Relaxed structures from a DFT study of Ru on W's site in WO3 (P21/c)

They can include metastable forms and reference structures, such as a clean host or a free molecule. Learned potentials proposed many of the starting structures, and made any amorphous part.

A periodic cell (O120RuW39, atomic moments summing to 1.8 μB), relaxed in r2SCAN:
160
Lattice="5.0934 -10.3897 7.7434 -10.3788 -5.1948 -7.7494 5.4774 -10.3897 -7.7316" pbc="T T T"
Ru -3.624 -14.335 -13.762
O -3.663 -14.622 -11.671
O -1.035 -16.556 -11.571
O -6.297 -11.357 -11.564
W -3.731 -14.201 -9.965
O 0.015 -18.393 -9.914
O -2.585 -18 -9.941
W 1.553 -14.195 -9.939
O -5.263 -13.201 -9.938
O 0.021 -13.195 -9.908
O -2.579 -12.804 -9.937
W -1.06 -21.996 -9.402
O -2.233 -20.605 -9.445
W -1.059 -16.797 -9.41
O -4.825 -15.79 -9.425
O 0.455 -15.789 -9.423
O -2.231 -15.405 -9.436
W -6.341 -11.605 -9.416
W -1.06 -11.604 -9.393
O -4.828 -10.598 -9.42
O -7.518 -10.214 -9.442
O -2.229 -10.21 -9.433
O 1.516 -19.151 -7.785
O -3.773 -13.953 -7.808
O 1.513 -13.953 -7.777
O -3.784 -8.761 -7.797
O -1.152 -22.398 -7.695
O -1.133 -17.207 -7.701
O -6.416 -12.026 -7.71
O -1.138 -12.008 -7.686
O 4.173 -11.985 -7.665
O -6.41 -6.843 -7.715
O -0.078 -20.559 -6.065
W 1.442 -19.562 -6.078
O -2.672 -15.757 -6.06
O -0.078 -15.374 -6.069
O 5.209 -15.38 -6.052
W -3.844 -14.364 -6.102
W 1.429 -14.365 -6.069
O -5.367 -10.193 -6.077
O -0.054 -10.19 -6.055
W 1.45 -9.164 -6.076
W -3.876 -9.148 -6.083
O -7.95 -5.427 -6.106
O -5.339 -4.995 -6.07
O 2.603 -20.971 -6.042
O 2.608 -15.755 -6.031
O -2.67 -10.538 -6.032
O 2.649 -10.546 -6.048
O 5.267 -10.142 -5.996
O 0.343 -23.153 -5.589
O 0.364 -17.967 -5.567
O -2.333 -13.16 -5.551
O -4.921 -12.781 -5.58
O 0.349 -12.774 -5.559
O 5.651 -12.78 -5.559
O -4.95 -7.583 -5.588
O 0.353 -7.588 -5.565
W -6.512 -6.556 -5.557
O 2.97 -23.602 -5.53
W -1.159 -22.16 -5.533
O -2.324 -18.361 -5.549
O 2.962 -18.363 -5.541
W -1.17 -16.971 -5.538
W 4.117 -16.965 -5.522
O 2.966 -13.161 -5.529
W -6.454 -11.782 -5.543
W -1.183 -11.758 -5.524
W 4.119 -11.778 -5.52
O -7.606 -8.011 -5.545
O -2.34 -7.959 -5.542
O 2.948 -7.962 -5.535
W -1.174 -6.579 -5.526
O 1.4 -19.81 -3.917
O -3.889 -14.618 -3.926
O 1.393 -14.605 -3.913
O 6.673 -14.619 -3.907
O -3.902 -9.414 -3.92
O 1.396 -9.426 -3.911
O -3.878 -4.209 -3.916
O 4.069 -21.762 -3.82
O 4.077 -16.556 -3.813
O -1.212 -16.55 -3.831
O -6.486 -11.38 -3.832
O -1.217 -11.363 -3.811
O 4.091 -11.351 -3.814
O -1.207 -6.166 -3.818
W 1.358 -19.394 -2.209
W 6.638 -19.393 -2.202
O -0.174 -18.393 -2.193
O 5.111 -18.392 -2.168
O -2.773 -18.001 -2.205
O 2.511 -18 -2.193
O 7.801 -18.007 -2.194
W -3.918 -14.219 -2.224
W 1.357 -14.191 -2.204
W 6.639 -14.198 -2.202
O -0.176 -13.196 -2.171
O 5.107 -13.197 -2.168
O -2.777 -12.815 -2.18
O 2.514 -12.798 -2.194
W -3.933 -9.003 -2.215
W 1.356 -9.004 -2.207
O -0.175 -8.005 -2.173
O -2.773 -7.613 -2.2
O 2.51 -7.613 -2.196
W 1.358 -3.811 -2.205
O -0.171 -2.801 -2.158
O -2.764 -2.411 -2.175
O -5.447 -13.212 -2.144
O 5.551 -20.989 -1.669
O 8.152 -20.599 -1.679
W -1.244 -16.805 -1.67
W 4.031 -16.795 -1.653
O -5.009 -15.783 -1.65
O 0.263 -15.789 -1.677
O 5.547 -15.792 -1.664
O -2.424 -15.409 -1.686
O 2.859 -15.404 -1.687
W -1.254 -11.603 -1.655
O -5.024 -10.6 -1.68
O 0.26 -10.6 -1.661
O -2.427 -10.215 -1.692
O 2.861 -10.212 -1.683
W -1.252 -6.41 -1.659
O 0.261 -5.403 -1.673
O -2.425 -5.018 -1.69
W 4.038 -11.6 -1.65
O 6.609 -19.151 -0.042
O 1.328 -13.951 -0.047
O 6.604 -13.956 -0.043
O -3.931 -13.925 0.025
O 1.312 -8.768 -0.042
O -1.328 -6.821 0.049
O 1.329 -3.575 -0.044
O 3.955 -17.212 0.052
O -1.339 -12.03 0.053
O 3.968 -12.011 0.057
O 2.432 -15.751 1.695
O 7.701 -15.756 1.698
O 5.018 -15.378 1.681
W 1.249 -14.366 1.661
W 6.53 -14.373 1.664
O 2.42 -10.567 1.699
O -0.272 -10.196 1.683
O 5.021 -10.177 1.676
W 1.246 -9.178 1.665
O 2.411 -5.397 1.69
W 1.257 -3.988 1.663
O 2.775 -13.157 2.209
O 0.166 -12.78 2.174
O 5.46 -12.772 2.186
W -1.364 -11.775 2.203
W 3.932 -11.77 2.224
O 2.771 -7.987 2.193
O 0.167 -7.587 2.179
O 6.482 -14.61 3.83
O 1.2 -9.424 3.823
O 3.901 -11.352 3.934
W 3.848 -11.597 6.093

A periodic cell (O120RuW39, charge +2), relaxed in r2SCAN:
160
Lattice="5.0934 -10.3897 7.7434 -10.3788 -5.1948 -7.7494 5.4774 -10.3897 -7.7316" pbc="T T T"
Ru -3.697 -14.277 -13.792
O -3.719 -14.606 -11.671
O -1.022 -16.541 -11.574
O -6.283 -11.383 -11.597
W -3.747 -14.199 -9.964
O 0.02 -18.389 -9.934
O -2.579 -18.006 -9.933
W 1.54 -14.204 -9.95
O -5.273 -13.196 -9.914
O 0.019 -13.2 -9.912
O -2.58 -12.813 -9.947
O -7.516 -10.214 -9.485
W -1.059 -21.992 -9.408
O -2.233 -20.613 -9.442
W -1.07 -16.797 -9.405
O -4.838 -15.792 -9.424
O 0.453 -15.79 -9.424
O -2.239 -15.412 -9.443
W -6.346 -11.602 -9.41
W -1.067 -11.608 -9.402
O -4.832 -10.596 -9.427
O -2.238 -10.218 -9.442
O 1.514 -19.165 -7.791
O -3.764 -13.959 -7.815
O 1.512 -13.967 -7.776
O -3.77 -8.768 -7.778
O -1.106 -22.4 -7.685
O -1.135 -17.218 -7.7
O -6.432 -11.991 -7.699
O -1.123 -12.019 -7.693
O 4.149 -11.989 -7.667
O -6.449 -6.765 -7.68
O -0.046 -20.608 -6.059
W 1.466 -19.566 -6.083
O -2.691 -15.79 -6.069
O 2.59 -15.785 -6.051
O -0.105 -15.387 -6.088
W -3.841 -14.386 -6.118
W 1.406 -14.404 -6.079
O -2.667 -10.593 -6.069
O 2.635 -10.586 -6.055
O -5.358 -10.18 -6.061
O -0.056 -10.196 -6.064
W -3.822 -9.21 -6.079
W 1.445 -9.183 -6.082
O 2.622 -20.962 -6.045
O 5.203 -15.352 -6.047
O 5.248 -10.098 -6.049
O -8.044 -5.258 -6.018
O 2.955 -23.581 -5.578
O 0.436 -23.208 -5.605
W -1.302 -22.054 -5.579
O -2.317 -18.402 -5.56
O 2.974 -18.365 -5.557
O 0.362 -17.979 -5.581
O -2.311 -13.195 -5.565
O -4.916 -12.78 -5.593
O 0.384 -12.785 -5.557
O 5.663 -12.719 -5.608
O -2.303 -7.993 -5.552
O 3.035 -8.019 -5.57
O -7.622 -7.914 -5.594
O 0.401 -7.573 -5.578
W -1.174 -16.999 -5.542
W 4.109 -16.945 -5.533
O 2.982 -13.228 -5.496
W -6.439 -11.78 -5.546
W -1.156 -11.805 -5.54
W 4.066 -11.825 -5.531
O -4.909 -7.574 -5.545
W -6.397 -6.58 -5.544
W -1.155 -6.602 -5.542
O -3.911 -14.641 -3.973
O 1.39 -19.787 -3.917
O 1.373 -14.638 -3.926
O 6.676 -14.575 -3.93
O -3.878 -9.422 -3.935
O 1.403 -9.414 -3.934
O -3.892 -4.211 -3.929
O 4.071 -21.783 -3.836
O -1.218 -16.575 -3.836
O 4.068 -16.555 -3.825
O -6.484 -11.392 -3.831
O -1.219 -11.385 -3.835
O 4.086 -11.356 -3.836
O -1.197 -6.177 -3.84
W -3.934 -14.23 -2.281
W 1.352 -19.392 -2.207
W 6.627 -19.388 -2.212
O 5.104 -18.39 -2.175
O -2.777 -17.999 -2.196
O 2.509 -18 -2.186
O 7.799 -18.008 -2.179
W 1.349 -14.199 -2.223
W 6.633 -14.196 -2.216
O -5.451 -13.217 -2.164
O -0.176 -13.203 -2.181
O 5.112 -13.196 -2.163
O -2.784 -12.834 -2.207
O 2.513 -12.812 -2.22
W -3.935 -9 -2.227
W 1.35 -9.001 -2.226
O -0.178 -8.007 -2.187
O -2.771 -7.615 -2.201
O 2.508 -7.615 -2.195
W 1.346 -3.806 -2.215
O -0.176 -2.792 -2.167
O -2.766 -2.417 -2.184
O -0.183 -18.387 -2.145
O 5.542 -20.991 -1.696
O 8.143 -20.605 -1.694
W -1.26 -16.8 -1.662
W 4.027 -16.793 -1.656
O -5.02 -15.777 -1.657
O 0.248 -15.79 -1.682
O 5.547 -15.791 -1.689
O -2.445 -15.403 -1.707
O 2.856 -15.408 -1.693
W -1.261 -11.606 -1.672
W 4.023 -11.598 -1.66
O -5.025 -10.599 -1.702
O 0.251 -10.602 -1.688
O -2.433 -10.225 -1.708
O 2.849 -10.215 -1.695
W -1.253 -6.407 -1.668
O 0.263 -5.401 -1.698
O -2.425 -5.021 -1.708
O 1.303 -8.765 -0.051
O 1.326 -3.591 -0.063
O 6.605 -19.17 -0.044
O 1.332 -13.969 -0.049
O 6.602 -13.964 -0.038
O -3.964 -13.915 0.011
O -1.337 -12.028 0.04
O 3.937 -12.013 0.046
O -1.313 -6.808 0.042
O 3.966 -17.203 0.053
O 5.003 -10.174 1.648
O 2.416 -15.773 1.701
O 7.666 -15.784 1.743
O -0.294 -15.353 1.668
O 5.007 -15.364 1.669
W 1.262 -14.376 1.655
W 6.436 -14.262 1.679
O 2.398 -10.561 1.703
O -0.275 -10.182 1.679
W 1.221 -9.126 1.66
O 2.426 -5.348 1.715
W 1.256 -3.968 1.651
O 5.452 -12.734 2.141
O 2.777 -13.167 2.197
O 0.183 -12.773 2.156
W -1.341 -11.773 2.187
W 3.852 -11.711 2.196
O 2.77 -7.976 2.169
O 0.176 -7.561 2.164
O 6.458 -14.582 3.81
O 1.199 -9.403 3.81
O 3.887 -11.346 3.911
W 3.826 -11.601 6.091

A periodic cell (O120RuW39, charge -3, atomic moments summing to 0.9 μB), relaxed in r2SCAN:
160
Lattice="5.0934 -10.3897 7.7434 -10.3788 -5.1948 -7.7494 5.4774 -10.3897 -7.7316" pbc="T T T"
Ru -3.626 -14.272 -13.704
O -3.697 -14.514 -11.665
O -1.013 -16.572 -11.58
O -6.303 -11.371 -11.563
O -2.609 -17.963 -9.97
W 1.536 -14.191 -9.951
O 0.004 -18.404 -9.907
W -3.744 -14.188 -9.934
O -5.287 -13.204 -9.876
O -0.009 -13.215 -9.92
O -2.611 -12.769 -9.88
O -2.227 -20.547 -9.459
O -4.798 -15.804 -9.461
O 0.475 -15.81 -9.454
O -2.204 -15.361 -9.479
O -7.504 -10.172 -9.458
O -2.197 -10.176 -9.458
W -1.062 -21.976 -9.428
W -1.066 -16.783 -9.448
W -6.349 -11.588 -9.435
W -1.062 -11.59 -9.411
O -4.809 -10.603 -9.441
O 1.526 -19.14 -7.799
O 1.496 -13.968 -7.809
O -3.755 -8.762 -7.819
O -1.174 -22.344 -7.717
O -1.153 -17.155 -7.729
O -3.774 -14.006 -7.712
O -6.433 -11.991 -7.723
O -1.136 -11.977 -7.7
O 4.122 -12.015 -7.701
O -6.405 -6.832 -7.716
O -0.054 -20.558 -6.053
W 1.47 -19.514 -6.081
O 5.209 -15.403 -6.082
W 1.5 -14.267 -6.072
O -5.35 -10.194 -6.096
W -3.889 -9.074 -6.088
W 1.468 -9.116 -6.086
O -5.31 -5.017 -6.074
O 2.618 -20.949 -6.048
O 2.591 -15.777 -6.044
O -2.68 -15.749 -5.953
O -0.062 -15.377 -6.02
W -3.839 -14.328 -5.968
O 2.595 -10.566 -6.048
O -2.661 -10.534 -6.009
O -0.055 -10.161 -6.041
O 5.238 -10.246 -6.033
O -7.922 -5.424 -6.045
O 2.979 -23.532 -5.62
O 0.286 -23.157 -5.648
W -1.147 -22.112 -5.563
O 2.971 -18.364 -5.56
O -2.314 -18.329 -5.595
O 0.363 -17.974 -5.596
O 2.933 -13.175 -5.597
O -4.959 -12.754 -5.558
O 0.311 -12.776 -5.606
O 5.613 -12.838 -5.581
W -6.477 -11.719 -5.557
W 4.168 -11.645 -5.577
O -7.601 -8.036 -5.581
O -2.301 -7.955 -5.563
O 2.939 -7.956 -5.594
O -4.906 -7.608 -5.61
O 0.355 -7.56 -5.588
W -6.564 -6.494 -5.598
W -1.133 -16.891 -5.539
W 4.111 -16.908 -5.547
O -2.339 -13.127 -5.517
W -1.202 -11.685 -5.53
W -1.168 -6.53 -5.545
O 1.414 -19.798 -3.923
O 1.404 -14.589 -3.908
O 6.668 -14.622 -3.919
O -3.892 -9.414 -3.919
O 1.413 -9.387 -3.927
O -3.874 -4.21 -3.93
O 4.066 -21.775 -3.822
O -1.164 -16.581 -3.807
O 4.081 -16.542 -3.827
O -3.886 -14.539 -3.816
O 4.08 -11.366 -3.835
O -6.525 -11.304 -3.847
O -1.178 -11.323 -3.804
O -1.198 -6.143 -3.825
W 1.352 -19.383 -2.213
W 6.638 -19.381 -2.207
O -0.18 -18.412 -2.191
O 5.09 -18.403 -2.184
O -2.788 -17.968 -2.199
O 2.499 -17.969 -2.201
O 7.761 -17.957 -2.192
W 1.349 -14.185 -2.202
W 6.644 -14.194 -2.215
O -5.516 -13.157 -2.185
O -0.182 -13.195 -2.175
O 5.091 -13.205 -2.175
O 2.498 -12.774 -2.176
O -2.769 -12.725 -2.162
W -3.934 -8.989 -2.219
W 1.354 -8.995 -2.216
O -0.182 -8.004 -2.193
O -2.789 -7.578 -2.223
O 2.496 -7.58 -2.19
W 1.356 -3.79 -2.214
O -0.195 -2.817 -2.18
O -2.808 -2.396 -2.199
W -3.939 -14.127 -2.032
O 5.569 -20.997 -1.698
O 8.156 -20.571 -1.694
W -1.245 -16.777 -1.681
W 4.032 -16.787 -1.673
O -5.032 -15.81 -1.692
O 0.302 -15.803 -1.68
O 5.563 -15.8 -1.685
O -2.366 -15.382 -1.712
O 2.89 -15.374 -1.702
W -1.25 -11.574 -1.678
W 4.04 -11.598 -1.681
O -5.011 -10.588 -1.69
O 0.306 -10.592 -1.693
O -2.385 -10.155 -1.69
O 2.9 -10.177 -1.723
W -1.253 -6.394 -1.686
O 0.278 -5.405 -1.691
O -2.408 -4.991 -1.704
O 6.595 -19.149 -0.067
O -3.968 -13.988 -0.124
O 1.324 -13.95 -0.06
O 6.603 -13.925 -0.068
O 1.323 -8.754 -0.062
O 1.315 -3.558 -0.066
O 3.964 -17.194 0.034
O -1.285 -11.97 0.036
O 3.982 -11.964 0.037
O -1.337 -6.825 0.015
O 2.442 -15.748 1.689
O 7.691 -15.731 1.694
O 5.041 -15.347 1.683
W 1.252 -14.334 1.657
W 6.563 -14.31 1.651
O 2.414 -10.562 1.688
O -0.247 -10.177 1.694
W 1.259 -9.131 1.656
O 2.388 -5.403 1.67
W 1.255 -3.932 1.65
O 5.01 -10.16 1.77
O 0.151 -7.587 2.149
O 2.787 -13.164 2.165
O 0.176 -12.795 2.157
O 5.447 -12.748 2.174
W -1.364 -11.744 2.181
W 3.921 -11.734 2.213
O 2.769 -7.975 2.185
O 6.499 -14.578 3.821
O 1.216 -9.403 3.817
O 3.845 -11.372 3.934
W 3.838 -11.591 6.064

A periodic cell (O120RuW39, charge -1, atomic moments summing to 2.8 μB), relaxed in r2SCAN:
160
Lattice="5.0934 -10.3897 7.7434 -10.3788 -5.1948 -7.7494 5.4774 -10.3897 -7.7316" pbc="T T T"
Ru -3.631 -14.344 -13.736
O -3.699 -14.614 -11.667
O -1.026 -16.553 -11.571
O -6.286 -11.361 -11.562
W -3.742 -14.195 -9.958
O 0.014 -18.386 -9.899
O -2.59 -17.978 -9.943
W 1.544 -14.187 -9.948
O -5.268 -13.197 -9.92
O 0.012 -13.195 -9.912
O -2.593 -12.789 -9.933
O -2.214 -15.378 -9.451
O -2.217 -10.186 -9.455
W -1.06 -21.975 -9.399
O -2.222 -20.574 -9.443
W -1.061 -16.782 -9.414
O -4.81 -15.791 -9.425
O 0.467 -15.791 -9.435
W -6.343 -11.588 -9.418
W -1.065 -11.59 -9.413
O -4.814 -10.594 -9.427
O -7.498 -10.186 -9.449
O 1.528 -19.151 -7.783
O -3.771 -13.974 -7.785
O 1.518 -13.953 -7.794
O -3.777 -8.754 -7.804
O -1.149 -22.373 -7.69
O -1.134 -17.166 -7.7
O -6.416 -12.004 -7.71
O -1.154 -11.984 -7.702
O 4.132 -12.032 -7.698
O -6.403 -6.841 -7.71
O -0.071 -20.559 -6.056
W 1.454 -19.56 -6.074
O 5.206 -15.372 -6.063
W -3.838 -14.35 -6.066
W 1.484 -14.313 -6.072
O -5.375 -10.171 -6.076
O -0.087 -10.155 -6.057
O 5.19 -10.207 -6.095
W 1.446 -9.163 -6.078
W -3.882 -9.118 -6.085
O -7.968 -5.456 -6.073
O 2.608 -20.966 -6.037
O 2.613 -15.751 -6.037
O -2.666 -15.736 -6.014
O -0.052 -15.355 -6.03
O 2.596 -10.559 -6.032
O -2.684 -10.524 -6.022
O 3.013 -23.583 -5.583
O 0.343 -23.166 -5.587
O -2.312 -18.327 -5.566
O 0.373 -17.964 -5.572
O 2.953 -13.139 -5.564
O -4.926 -12.763 -5.574
O 0.33 -12.755 -5.588
O 5.655 -12.788 -5.56
O -4.93 -7.567 -5.599
O 0.361 -7.562 -5.568
W -6.529 -6.548 -5.56
W -1.15 -22.161 -5.537
O 2.967 -18.359 -5.54
W 4.118 -16.951 -5.527
W -1.134 -16.93 -5.53
O -2.346 -13.136 -5.545
W -6.454 -11.763 -5.539
W -1.189 -11.731 -5.531
W 4.176 -11.712 -5.543
O -7.587 -8.035 -5.541
O 2.951 -7.957 -5.549
O -2.327 -7.942 -5.549
W -1.16 -6.558 -5.529
O 1.403 -19.798 -3.919
O -3.888 -14.584 -3.867
O 1.408 -14.581 -3.907
O 6.667 -14.616 -3.905
O -3.902 -9.394 -3.917
O 1.393 -9.39 -3.918
O -3.885 -4.21 -3.926
O 4.067 -21.767 -3.819
O -1.185 -16.552 -3.812
O 4.082 -16.547 -3.816
O -6.489 -11.36 -3.828
O 4.103 -11.354 -3.818
O -1.211 -11.35 -3.814
O -1.197 -6.145 -3.818
W 1.357 -19.38 -2.21
W 6.641 -19.379 -2.198
O -0.175 -18.391 -2.192
O 5.109 -18.386 -2.168
O -2.774 -17.979 -2.198
O 2.509 -17.978 -2.194
O 7.796 -17.981 -2.179
W 1.355 -14.179 -2.199
W 6.639 -14.187 -2.201
O -0.176 -13.187 -2.171
O 5.104 -13.194 -2.158
O -2.769 -12.785 -2.159
O 2.508 -12.778 -2.174
W -3.931 -8.986 -2.211
W 1.353 -8.989 -2.208
O -0.174 -7.991 -2.174
O -2.776 -7.587 -2.202
O 2.508 -7.588 -2.188
W 1.358 -3.791 -2.208
O -0.175 -2.804 -2.176
O -2.781 -2.399 -2.21
W -3.93 -14.186 -2.149
O -5.46 -13.185 -2.142
O 5.555 -20.983 -1.685
O 8.153 -20.584 -1.682
W -1.241 -16.787 -1.665
W 4.034 -16.781 -1.656
O -5.018 -15.796 -1.66
O 0.285 -15.788 -1.671
O 5.559 -15.786 -1.663
O -2.399 -15.393 -1.679
O 2.878 -15.381 -1.69
W -1.251 -11.584 -1.666
W 4.037 -11.588 -1.663
O -5.014 -10.587 -1.68
O 0.283 -10.589 -1.687
O -2.407 -10.184 -1.697
O 2.885 -10.181 -1.707
W -1.25 -6.389 -1.667
O 0.278 -5.395 -1.675
O -2.41 -4.991 -1.699
O 6.605 -19.149 -0.046
O 3.958 -17.193 0.049
O -3.942 -13.964 -0.015
O 1.323 -13.944 -0.048
O 6.618 -13.942 -0.047
O -1.3 -11.982 0.046
O 1.324 -8.762 -0.048
O -1.331 -6.809 0.038
O 1.337 -3.567 -0.044
O 3.968 -11.977 0.051
O 2.43 -15.744 1.692
O 7.708 -15.741 1.71
O -0.258 -15.371 1.672
O 5.03 -15.351 1.685
W 1.246 -14.363 1.66
W 6.556 -14.347 1.665
O 2.415 -10.564 1.7
O -0.266 -10.169 1.691
O 5.019 -10.161 1.711
W 1.252 -9.165 1.664
O 2.396 -5.408 1.687
W 1.259 -3.983 1.661
O 2.786 -13.16 2.191
O 0.199 -12.758 2.177
O 5.465 -12.753 2.18
W -1.353 -11.783 2.196
W 3.933 -11.763 2.217
O 2.779 -7.979 2.194
O 0.169 -7.569 2.166
O 6.5 -14.589 3.827
O 1.21 -9.4 3.825
O 3.887 -11.355 3.93
W 3.837 -11.593 6.08

A periodic cell (O120RuW39, charge +1, atomic moments summing to 0.9 μB), relaxed in r2SCAN:
160
Lattice="5.0934 -10.3897 7.7434 -10.3788 -5.1948 -7.7494 5.4774 -10.3897 -7.7316" pbc="T T T"
Ru -3.629 -14.318 -13.786
O -3.673 -14.599 -11.686
O -1.028 -16.535 -11.572
O -6.291 -11.362 -11.57
W -3.728 -14.194 -9.971
O 0.024 -18.386 -9.921
O -2.574 -18.002 -9.931
W 1.558 -14.193 -9.94
O -5.259 -13.195 -9.938
O 0.028 -13.192 -9.907
O -2.573 -12.803 -9.945
W -1.052 -21.995 -9.397
O -2.226 -20.612 -9.43
W -1.055 -16.794 -9.4
O -4.824 -15.786 -9.434
O 0.459 -15.785 -9.419
O -2.231 -15.406 -9.441
W -6.339 -11.603 -9.405
W -1.053 -11.602 -9.396
O -4.828 -10.594 -9.415
O -7.513 -10.214 -9.448
O -2.23 -10.212 -9.433
O 1.519 -19.154 -7.781
O 1.521 -13.962 -7.776
O -3.768 -13.949 -7.825
O -3.765 -8.763 -7.779
O -1.116 -22.413 -7.686
O -1.126 -17.206 -7.694
O -6.414 -12.017 -7.7
O -1.123 -12.017 -7.691
O 4.18 -11.974 -7.666
O -6.434 -6.792 -7.685
O -0.066 -20.576 -6.062
W 1.445 -19.559 -6.074
O -2.669 -15.763 -6.078
O -0.073 -15.381 -6.066
W -3.844 -14.372 -6.124
W 1.439 -14.388 -6.072
O -2.658 -10.575 -6.055
O -5.348 -10.185 -6.061
O -0.052 -10.199 -6.06
W -3.827 -9.194 -6.077
W 1.443 -9.172 -6.075
O -8.044 -5.374 -6.067
O 2.607 -20.97 -6.034
O 2.617 -15.769 -6.039
O 5.221 -15.374 -6.049
O 2.651 -10.551 -6.045
O 5.252 -10.106 -6.002
O 0.379 -23.167 -5.564
O 0.359 -17.973 -5.563
O -2.315 -13.18 -5.563
O -4.912 -12.783 -5.59
O 0.378 -12.784 -5.554
O 5.667 -12.756 -5.567
O -7.599 -7.962 -5.562
O 0.367 -7.588 -5.566
O 2.986 -23.606 -5.545
W -1.168 -22.159 -5.534
O -2.322 -18.367 -5.546
O 2.969 -18.366 -5.54
W -1.174 -16.974 -5.531
W 4.128 -16.972 -5.521
O 2.985 -13.181 -5.526
W -6.446 -11.783 -5.537
W -1.155 -11.793 -5.53
W 4.11 -11.788 -5.524
O -2.318 -7.977 -5.542
O 2.967 -7.971 -5.533
O -4.911 -7.574 -5.55
W -6.42 -6.586 -5.541
W -1.166 -6.581 -5.529
O -3.89 -14.639 -3.969
O 1.39 -19.796 -3.907
O 1.4 -14.616 -3.915
O 6.689 -14.604 -3.91
O -3.882 -9.42 -3.923
O 1.398 -9.422 -3.913
O -3.879 -4.206 -3.918
O 4.074 -21.767 -3.824
O 4.083 -16.559 -3.815
O -1.22 -16.548 -3.824
O -6.474 -11.386 -3.825
O -1.208 -11.378 -3.823
O 4.095 -11.351 -3.821
O -1.201 -6.171 -3.823
W -3.915 -14.226 -2.28
W 1.36 -19.389 -2.2
W 6.642 -19.389 -2.205
O -0.176 -18.38 -2.151
O 5.116 -18.388 -2.168
O -2.769 -17.996 -2.197
O 2.515 -18 -2.187
O 7.81 -18.008 -2.186
W 1.365 -14.193 -2.21
W 6.645 -14.195 -2.202
O -5.435 -13.214 -2.159
O -0.169 -13.197 -2.174
O 5.117 -13.196 -2.168
O -2.775 -12.823 -2.208
O 2.519 -12.802 -2.2
W -3.926 -9.001 -2.216
W 1.36 -9.003 -2.207
O -0.169 -8.004 -2.173
O -2.766 -7.614 -2.196
O 2.517 -7.614 -2.192
W 1.361 -3.808 -2.207
O -0.164 -2.795 -2.159
O -2.755 -2.412 -2.172
O 5.552 -20.985 -1.675
O 8.155 -20.6 -1.686
W -1.251 -16.797 -1.659
W 4.038 -16.793 -1.652
O -5.005 -15.766 -1.651
O 0.252 -15.783 -1.675
O 5.55 -15.788 -1.669
O -2.44 -15.392 -1.674
O 2.859 -15.407 -1.686
W -1.25 -11.606 -1.663
W 4.043 -11.598 -1.654
O -5.019 -10.597 -1.682
O 0.257 -10.6 -1.666
O -2.426 -10.221 -1.702
O 2.863 -10.213 -1.687
W -1.245 -6.408 -1.657
O 0.266 -5.399 -1.677
O -2.421 -5.021 -1.693
O 6.611 -19.156 -0.038
O 1.329 -13.957 -0.044
O 6.612 -13.963 -0.038
O -1.344 -12.031 0.046
O 1.32 -8.773 -0.042
O -1.316 -6.82 0.05
O 1.333 -3.577 -0.046
O 3.964 -17.207 0.054
O -3.924 -13.866 0.053
O 3.97 -12.012 0.052
O 2.412 -15.765 1.704
O 7.709 -15.769 1.704
O -0.289 -15.359 1.669
O 5.019 -15.378 1.68
W 1.248 -14.364 1.662
W 6.532 -14.375 1.667
O 2.425 -10.568 1.701
O -0.268 -10.194 1.68
O 5.023 -10.184 1.653
W 1.253 -9.18 1.664
O 2.434 -5.37 1.707
W 1.259 -3.978 1.663
O 2.776 -13.165 2.196
O 0.174 -12.774 2.168
O 5.463 -12.777 2.176
W -1.358 -11.769 2.198
W 3.935 -11.776 2.216
O 2.776 -7.979 2.193
O 0.177 -7.587 2.177
O 6.487 -14.607 3.829
O 1.205 -9.417 3.821
O 3.91 -11.357 3.926
W 3.852 -11.593 6.089

A periodic cell (O48RuW15, charge -4), relaxed in r2SCAN:
64
Lattice="0 -10.3897 0 10.5708 0 0.0118 5.0934 -5.1948 7.7434" pbc="T T T"
O 6.534 -3.787 0.033
O 4.069 -6.71 0.066
O 9.312 -1.575 0.079
O 7.659 -10.619 1.713
O 5.032 -10.164 1.686
W 6.584 -9.104 1.701
O 2.38 -5.415 1.718
O 10.301 -4.98 1.681
W 1.295 -3.908 1.697
O 2.445 -10.635 1.767
W 9.226 -6.55 1.768
W 3.875 -1.321 1.752
O 10.291 -10.274 1.863
Ru 1.277 -9.109 1.89
O 10.674 -7.591 1.943
O 7.623 -5.455 1.857
O 4.984 -4.978 1.94
W 6.545 -3.91 1.852
O 2.827 -7.978 2.076
O 8.092 -2.857 2.104
O 5.468 -2.361 2.076
W 9.237 -11.681 2.187
O 8.074 -8.044 2.164
O 5.471 -7.594 2.224
W 3.908 -6.562 2.225
O 2.808 -2.851 2.153
O 10.743 -2.45 2.236
O 3.945 -11.43 3.889
O 6.487 -9.45 3.864
O 11.804 -9.213 3.892
O 9.278 -6.274 3.883
O 11.773 -4.267 3.87
O 6.52 -4.041 3.941
O 9.062 -11.464 3.957
O 3.734 -6.305 3.994
O 12.802 -12.752 5.505
O 7.515 -7.547 5.507
O 10.148 -13.277 5.625
W 6.468 -8.991 5.568
O 4.855 -8.091 5.621
W 11.747 -3.799 5.573
O 4.814 -13.264 5.671
W 3.913 -11.578 5.675
W 11.703 -9.079 5.663
O 10.109 -8.103 5.668
W 9.208 -6.386 5.678
W 6.406 -14.27 5.812
O 7.537 -12.709 5.756
O 12.778 -7.563 5.81
O 10.663 -10.692 5.922
O 13.282 -10.181 5.937
O 8.032 -5.007 5.921
O 5.356 -5.506 5.951
W 9.053 -11.653 6.063
O 5.413 -10.647 6.063
O 8.005 -10.123 6.076
W 14.348 -6.462 6.067
O 10.713 -5.461 6.065
O 13.281 -4.955 6.09
O 6.401 -14.175 7.64
O 11.694 -13.95 7.708
O 14.2 -11.924 7.7
O 6.41 -8.755 7.705
O 9.006 -6.783 7.694
